NbNiSi2 (Pmm2)

NbNiSi2 was modelled from HfTiSi2 (Pmm2; itself made from TiSi by substitution) by replacing Ti by Ni, then replacing Hf by Nb.

Structure relaxed by PBEsol in the program VASP. Also run on that structure: SCAN (VASP). Relaxed separately: the machine-learned potential PET-OMat-S.

Computing times, on virtual CPUs of a shared server
Method | k-points | One run
PBEsol (VASP) | 9×3×7 | 2 min on 6 CPUs
SCAN (VASP) | 9×3×7 | 11 min on 8 CPUs
PET-OMat-S | n/a | under 1 s on 1 CPU
One run is the wall time to compute the 16-atom cell from scratch, at fixed geometry with those k-points, plus any analysis of its bands, orbitals and charges, which differs between methods.

A machine-learned potential finds that this structure, once disturbed, distorts and gains at least 12 meV per atom. The density of states is a broadened average over interpolated bands, and can be 20% or more from the value at the Fermi level itself. The properties listed below are for a state with no moment on Ni.

The crystal is orthorhombic (Pmm2). Its primitive cell in POSCAR format:
NbNiSi2
1.0
3.5482 0 0
0 13.1755 0
0 0 4.6488
Si Ni Nb
8 4 4
Direct
0 0.3807 0.5893
0 0.1466 0.4893
0.5 0.1425 0.9383
0.5 0.409 0.1907
0 0.8534 0.4893
0 0.6193 0.5893
0.5 0.591 0.1907
0.5 0.8575 0.9383
0.5 0.2623 0.5558
0.5 0.7377 0.5558
0.5 0.5 0.6151
0 0.5 0.9708
0 0.2779 0.0607
0.5 0 0.5355
0 0 0.0424
0 0.7221 0.0607

Formation energy (eV/atom): PBEsol gives −0.425, PET-OMat-S gives −0.333
Volume per atom (Å³): PBEsol gives 13.58, PET-OMat-S gives 14.09
Density of states within 0.4 eV of E_F (states/eV per atom): PBEsol gives 0.45, SCAN gives 0.41

It has no band gap in PBEsol, and the states at the Fermi level are mainly Nb d and Ni d.

At 0 K, PET-OMat-S finds it unstable against strain.